VMo2TaTe8 (P3m1)

VMo2TaTe8 was derived from VMo2TaS8 (P3m1; itself made from MoS2 by substitution) by replacing S by Te.

VASP relaxed the cell in r2SCAN+rVV10, with PBE PAW potentials (V_sv, Mo_sv, Te, Ta_pv), a 520 eV cutoff, Gaussian smearing of 0.1 eV. That geometry also served for LDA (GPAW). A copy was also relaxed with rev-vdW-DF2 (VASP).

Computing times, on virtual CPUs of a shared Intel Xeon server
Method | k-points | One run
r2SCAN+rVV10 (VASP) | 9×9×1 | not given
rev-vdW-DF2 (VASP) | 9×9×1 | not given
LDA (GPAW) | 9×9×1 | 7.5 min on 2 CPUs
r2SCAN (VASP) | 9×9×1 | not given
One run is the wall time to compute the 12-atom cell from scratch, at fixed geometry with those k-points, plus any analysis of its bands, orbitals and charges, which differs between methods.

r2SCAN+rVV10 tends to overstate a metal's moments. The density of states is a broadened average over interpolated bands, and can be 20% or more from the value at the Fermi level itself. The spins were started parallel, and another order may lie lower. A review of the runs doubts the density of states from r2SCAN+rVV10 (VASP) and r2SCAN (VASP), as the average over energy may be far from the value at the Fermi level itself, and can even change the other way.

The crystal is trigonal (P3m1). Its primitive cell in POSCAR format:
VMo2TaTe8
1.0
3.6012 0 0
-1.8006 3.1187 0
0 0 28.2029
Te V Mo Ta
8 1 2 1
Direct
0.6667 0.3333 0.3128
0.3333 0.6667 0.1885
0.6667 0.3333 0.436
0.3333 0.6667 0.0624
0.6667 0.3333 0.8126
0.3333 0.6667 0.6902
0.6667 0.3333 0.9387
0.3333 0.6667 0.5588
0.3333 0.6667 0.3744
0.6667 0.3333 0.1254
0.3333 0.6667 0.8756
0.6667 0.3333 0.6245

Property | Method and value
Formation energy (eV/atom) | r2SCAN+rVV10 gives −0.347, rev-vdW-DF2 gives −0.273
Spin moment per atom (μB) | r2SCAN+rVV10 gives 0.14, rev-vdW-DF2 gives 0.07, LDA gives 0.07
Volume per atom (Å³) | r2SCAN+rVV10 gives 26.40, rev-vdW-DF2 gives 25.64
Density of states within 0.4 eV of E_F (states/eV per atom) | r2SCAN+rVV10 gives 0.28, rev-vdW-DF2 gives 0.41, LDA gives 0.43

It has no band gap in r2SCAN+rVV10, and the states at the Fermi level are mainly Ta d and Te p. r2SCAN-L in the program VASP has no result, as it failed a test of convergence. The hybrid HSE06 in the program VASP has no result, as it failed a test of convergence.